Relaxed structures: Ti2CN

Shear strain was applied to Ti2CN between [0001] and [11-20]. The strain is the decrease of the right angle between them, in hundredths of a radian. Indices refer to the conventional cell of the ordered crystal (R-3m). On the cubic axes of the simpler crystal in which C and N aren't told apart, [0001] is of the type <111> and [11-20] is of the type <110>. Only the atoms relaxed in the strained cells.

Ti2CN (R-3m), +2.25% shear strain between [0001] and [11-20], relaxed in r2SCAN:
{"group": "P-1", "cell": {"a": 3.023, "b": 3.023, "c": 5.218, "alpha": 89.39, "beta": 73.8, "gamma": 60.0}, "sites": [["C", "1g", 0, 0.5, 0.5], ["N", "1a", 0, 0, 0], ["Ti", "2i", 0.4955, 0.7536, 0.2524]]}

Ti2CN (R-3m), +2.25% shear strain between [0001] and [11-20], relaxed in PBEsol:
{"group": "P-1", "cell": {"a": 3.002, "b": 3.002, "c": 5.179, "alpha": 89.39, "beta": 73.79, "gamma": 60.0}, "sites": [["C", "1g", 0, 0.5, 0.5], ["N", "1a", 0, 0, 0], ["Ti", "2i", 0.4965, 0.753, 0.2514]]}

Ti2CN (R-3m), +4.5% shear strain between [0001] and [11-20], relaxed in r2SCAN:
{"group": "P-1", "cell": {"a": 3.023, "b": 3.023, "c": 5.187, "alpha": 88.77, "beta": 74.34, "gamma": 60.01}, "sites": [["C", "1g", 0, 0.5, 0.5], ["N", "1a", 0, 0, 0], ["Ti", "2i", 0.4923, 0.7567, 0.2527]]}

Ti2CN (R-3m), +4.5% shear strain between [0001] and [11-20], relaxed in PBEsol:
{"group": "P-1", "cell": {"a": 3.002, "b": 3.002, "c": 5.148, "alpha": 88.77, "beta": 74.33, "gamma": 60.01}, "sites": [["C", "1g", 0, 0.5, 0.5], ["N", "1a", 0, 0, 0], ["Ti", "2i", 0.4936, 0.7558, 0.2517]]}

Ti2CN (R-3m), +6.75% shear strain between [0001] and [11-20], relaxed in r2SCAN:
{"group": "P-1", "cell": {"a": 3.023, "b": 3.023, "c": 5.156, "alpha": 88.15, "beta": 74.88, "gamma": 60.03}, "sites": [["C", "1g", 0, 0.5, 0.5], ["N", "1a", 0, 0, 0], ["Ti", "2i", 0.4888, 0.7599, 0.2531]]}

Ti2CN (R-3m), +6.75% shear strain between [0001] and [11-20], relaxed in PBEsol:
{"group": "P-1", "cell": {"a": 3.002, "b": 3.002, "c": 5.118, "alpha": 88.15, "beta": 74.87, "gamma": 60.03}, "sites": [["C", "1g", 0, 0.5, 0.5], ["N", "1a", 0, 0, 0], ["Ti", "2i", 0.4905, 0.7588, 0.2521]]}
